ZrTi2Pt9 (P-3m1)

This crystal was modelled from TiPt3 (Pm-3m) by replacing 33.3% of the Ti by Zr in an ordered pattern.

r2SCAN: meta-GGA DFT (VASP), gave the structure
PBEsol: plane-wave DFT (VASP), relaxed for itself
MACE-MPA-0: machine-learned potential, relaxed for itself
TPSS: meta-GGA DFT (VASP), at the r2SCAN geometry

Computing times, on virtual CPUs of a shared Intel Xeon server
Method | k-points | One run
r2SCAN (VASP) | 7×7×5 | not given
r2SCAN (GPAW) | 7×7×5 | 3.2 min on 8 CPUs
PBEsol (VASP) | 7×7×5 | not given
OFR2 (VASP) | 7×7×5 | not given
TPSS (VASP) | 7×7×5 | not given
MACE-MPA-0 | n/a | under 1 s on 1 CPU
One run is the wall time to compute the 12-atom cell from scratch, at fixed geometry with those k-points, plus any analysis of its bands, orbitals and charges, which differs between methods.

The density of states is a broadened average over interpolated bands, and can be 20% or more from the value at the Fermi level itself.

Method | Formation energy (eV/atom) | Volume per atom (Å³) | Bulk modulus (GPa) | Density of states within 0.4 eV of E_F (states/eV per atom)
r2SCAN | −0.978 | 15.52 | n/a | 0.54
PBEsol | −0.932 | 15.21 | n/a | 0.60
MACE-MPA-0 | −0.903 | 15.77 | 244 | n/a
TPSS | n/a | n/a | n/a | 0.61

It has no band gap in r2SCAN, and the states at the Fermi level are mainly Ti d and Pt d.

At 0 K, MACE-MPA-0 finds no imaginary vibration at the zone centre. Its r2SCAN energy of mixing from TiPt3 and ZrPt3 in the Pm-3m structure is +9 meV/atom.

The crystal is trigonal, P-3m1 (No. 164), with a = 5.602 Å, c = 6.854 Å. Its sites are Zr 1a (0, 0, 0); Ti 2d (2/3, 1/3, 0.330); Pt 3e (0, 1/2, 0), 6i (0.1684, 0.3367, 0.337).